Relaxed structures: GeZrO4

Films of GeZrO4 with (100) faces were cut to different thicknesses. Each has the bulk's composition, and bare surfaces. Indices refer to the conventional cell of the ordered crystal (Cmmm). The in-plane lattice was held at the bulk's, and all atoms relaxed.

The (100) surface of GeZrO4 (Cmmm), 6.6 Å film, relaxed in PBE (GPAW):
12
Lattice="3.0796 0 0 0 6.7424 0 0 0 19.0694" pbc="T T F"
O 0 3.371 6.384
Zr 1.54 3.371 7.558
O 1.54 1.196 7.794
O 1.54 5.546 7.794
Ge 0 0 8.156
O 0 3.371 9.127
O 0 0 9.942
Ge 0 3.371 10.913
O 1.54 2.175 11.276
O 1.54 4.567 11.276
Zr 1.54 0 11.512
O 0 0 12.685

The (100) surface of GeZrO4 (Cmmm), 9.9 Å film, relaxed in PBE (GPAW):
18
Lattice="3.0796 0 0 0 6.7424 0 0 0 22.3702" pbc="T T F"
O 0 3.371 6.584
O 1.54 1.182 7.696
O 1.54 5.561 7.696
Zr 1.54 3.371 7.772
Ge 0 0 7.964
O 0 3.371 9.306
O 0 0 9.788
Zr 1.54 0 11.185
O 1.54 2.083 11.185
Ge 0 3.371 11.185
O 1.54 4.66 11.185
O 0 0 12.582
O 0 3.371 13.064
Ge 0 0 14.407
Zr 1.54 3.371 14.598
O 1.54 1.182 14.675
O 1.54 5.561 14.675
O 0 3.371 15.786

The (100) surface of GeZrO4 (Cmmm), 13.2 Å film, relaxed in PBE (GPAW):
24
Lattice="3.0796 0 0 0 6.7424 0 0 0 25.6709" pbc="T T F"
O 0 3.371 6.457
Zr 1.54 3.371 7.641
O 1.54 1.185 7.748
O 1.54 5.557 7.748
Ge 0 0 8.056
O 0 3.371 9.184
O 0 0 9.867
Ge 0 3.371 11.022
O 1.54 2.119 11.151
O 1.54 4.624 11.151
Zr 1.54 0 11.322
O 0 0 12.635
O 0 3.371 13.036
Zr 1.54 3.371 14.349
O 1.54 1.253 14.52
O 1.54 5.49 14.52
Ge 0 0 14.649
O 0 3.371 15.804
O 0 0 16.487
Ge 0 3.371 17.615
O 1.54 2.186 17.923
O 1.54 4.557 17.923
Zr 1.54 0 18.03
O 0 0 19.214
